Relaxed structures: RhCo4Ni

A uniaxial stress strained RhCo4Ni along [1-100]. Positive strain is tensile. The atoms and the rest of the lattice relaxed, so that the only stress is the imposed one.

RhCo4Ni (P3m1), +0.75% uniaxial strain along [1-100], spin-polarized, relaxed in PBEsol (VASP):
{"group": "Cm", "cell": {"a": 4.392, "b": 2.51, "c": 12.104, "beta": 90.24}, "sites": [["Co", "2a", 0.1667, 0.5, 0.8329], ["Co", "2a", 0.333, 0, 0.1571], ["Co", "2a", 0.3334, 0, 0.6721], ["Co", "2a", 0.5, 0.5, 0.9963], ["Ni", "2a", 0.0004, 0, 0.5094], ["Rh", "2a", 0.1665, 0.5, 0.3322]]}

RhCo4Ni (P3m1), +1.5% uniaxial strain along [1-100], spin-polarized, relaxed in PBEsol (VASP):
{"group": "Cm", "cell": {"a": 4.424, "b": 2.504, "c": 12.086, "beta": 90.47}, "sites": [["Co", "2a", 0.1668, 0.5, 0.8329], ["Co", "2a", 0.3329, 0, 0.1571], ["Co", "2a", 0.3334, 0, 0.6721], ["Co", "2a", 0.5, 0.5, 0.9963], ["Ni", "2a", 0.0007, 0, 0.5094], ["Rh", "2a", 0.1662, 0.5, 0.3322]]}

RhCo4Ni (P3m1), +2.25% uniaxial strain along [1-100], spin-polarized, relaxed in PBEsol (VASP):
{"group": "Cm", "cell": {"a": 4.457, "b": 2.498, "c": 12.068, "beta": 90.68}, "sites": [["Co", "2a", 0.1669, 0.5, 0.8329], ["Co", "2a", 0.3327, 0, 0.1571], ["Co", "2a", 0.3334, 0, 0.6721], ["Co", "2a", 0.5, 0.5, 0.9963], ["Ni", "2a", 0.001, 0, 0.5094], ["Rh", "2a", 0.166, 0.5, 0.3322]]}

RhCo4Ni (P3m1), +2.25% uniaxial strain along [1-100], other dimensions held, spin-polarized, relaxed in PBEsol (VASP):
{"group": "Cm", "cell": {"a": 4.457, "b": 2.517, "c": 12.121, "beta": 90.0}, "sites": [["Co", "2a", 0.0002, 0, 0.9963], ["Co", "2a", 0.1667, 0.5, 0.8329], ["Co", "2a", 0.3333, 0, 0.6721], ["Co", "2a", 0.3333, 0, 0.1572], ["Ni", "2a", 0.0005, 0, 0.5093], ["Rh", "2a", 0.1659, 0.5, 0.3321]]}
